Crystal record: Hf3Ni4Zn2 (C2/m)

This crystal was derived from Sc3Pd4Zn2 (C2/m) by replacing Pd by Ni, then replacing Sc by Hf.

Method
Our DFT code relaxed the cell in r2SCAN, with our DFT code's soft PAW datasets, plane waves to 500 eV, Gaussian smearing of 0.1 eV. A copy was also relaxed with the hybrid HSE06 (our DFT code) and the machine-learned potential MACE-MPA-0.

Computing times, on virtual CPUs of a shared AMD EPYC server
Method | k-points | One run
r2SCAN (our DFT code) | 9×9×5 | 2.2 min on 1 CPU
r2SCAN (VASP) | 9×9×5 | not given
r2SCAN+rVV10 (our DFT code) | 9×9×5 | 57 s on 2 CPUs
mBEEF (VASP) | 9×9×5 | not given
HSE06 (our DFT code) | 9×9×5 | 2.2 min on 12 CPUs
MACE-MPA-0 | n/a | under 1 s on 1 CPU
One run is the wall time to compute the 9-atom cell from scratch, at fixed geometry with those k-points, plus any analysis of its bands, orbitals and charges, which differs between methods.

The properties listed below are for a state with no moment on Ni. HSE06 tends to make a metal's bands too wide and its moments too large, so a GGA is often nearer to measurement. The density of states is a broadened average over interpolated bands, and can be 20% or more from the value at the Fermi level itself.

Structure
The crystal is monoclinic (C2/m). Its primitive cell in fractional coordinates:
a, b, c = 4.477, 4.477, 7.894 Å; α, β, γ = 99.25°, 99.25°, 58.96°
Hf 0 0 0
Hf 0.3713 0.3713 0.2537
Hf 0.6287 0.6287 0.7463
Zn 0.2701 0.2701 0.5946
Zn 0.7299 0.7299 0.4054
Ni 0.0455 0.0455 0.3369
Ni 0.9545 0.9545 0.6631
Ni 0.3081 0.3081 0.916
Ni 0.6919 0.6919 0.084

Properties
Method | Formation energy (eV/atom) | Volume per atom (Å³) | Bulk modulus (GPa) | Density of states at E_F (states/eV per atom)
r2SCAN | −0.374 | 14.80 | n/a | 0.64
HSE06 | −0.357 | 15.09 | n/a | 0.45
MACE-MPA-0 | −0.400 | 15.18 | 122 | n/a

It has no band gap in r2SCAN, and the states at the Fermi level are mainly Hf d and Ni d. It has none in HSE06 either.

Stability
At 0 K, MACE-MPA-0 finds no imaginary vibration in a supercell of 36 atoms.